Computed properties of SrLa2 (P-3m1)

The starting structure is a calculated one from the Alexandria database (agm003158238).

r2SCAN: meta-GGA DFT (our DFT code), gave the structure
HSE06: hybrid DFT (our DFT code), at the r2SCAN geometry
PBEsol: plane-wave DFT (our DFT code), relaxed for itself
SevenNet-0: machine-learned potential, relaxed for itself

Computing times, on virtual CPUs of a shared AMD EPYC server
Method | k-points | One run
r2SCAN (our DFT code) | 11×11×4 | 33 s on 1 CPU
r2SCAN (VASP) | 11×11×4 | not given
PBEsol (our DFT code) | 11×11×4 | 17 s on 1 CPU
mBEEF (VASP) | 11×11×4 | not given
OFR2 (VASP) | 11×11×4 | not given
r2SCAN+D4 (our DFT code) | 11×11×4 | 22 s on 1 CPU
HSE06 (our DFT code) | 10×10×4 | 31 s on 4 CPUs
SevenNet-0 | n/a | under 1 s on 1 CPU
One run is the wall time to compute the 3-atom cell from scratch, at fixed geometry with those k-points, plus any analysis of its bands, orbitals and charges, which differs between methods.

The Fermi velocity is from interpolated bands, which at times puts it 10 to 20% too low. HSE06 tends to make a metal's bands too wide and its moments too large, so a GGA is often nearer to measurement. The density of states is a broadened average over interpolated bands, and can be 20% or more from the value at the Fermi level itself.

The crystal is trigonal (P-3m1). Its primitive cell in POSCAR format:
SrLa2
1.0
3.9028 0 0
-1.9514 3.3799 0
0 0 9.796
Sr La
1 2
Direct
0 0 0
0.3333 0.6667 0.3535
0.6667 0.3333 0.6465

At 0 K, PBEsol finds no imaginary vibration at the zone centre. In r2SCAN it is unstable against its elements.

Property | Method and value
Formation energy (eV/atom) | r2SCAN gives 0.086, PBEsol gives 0.096, SevenNet-0 gives 0.089
Volume per atom (Å³) | r2SCAN gives 43.07, PBEsol gives 39.23, SevenNet-0 gives 42.45
Bulk modulus (GPa) | PBEsol gives 21, SevenNet-0 gives 21
Density of states at E_F (states/eV per atom) | r2SCAN gives 1.37, HSE06 gives 1.07, PBEsol gives 1.57
Shear modulus (GPa) | PBEsol gives 11, SevenNet-0 gives 5
Debye temperature from elasticity (K) | PBEsol gives 141, SevenNet-0 gives 98
Highest phonon at Γ (cm⁻¹) | PBEsol gives 98, SevenNet-0 gives 78
Mean Fermi velocity (10⁵ m/s) | r2SCAN gives 2.4, HSE06 gives 2.7, PBEsol gives 2.0

It has no band gap in r2SCAN, and the states at the Fermi level are mainly La d. It has none in HSE06 either.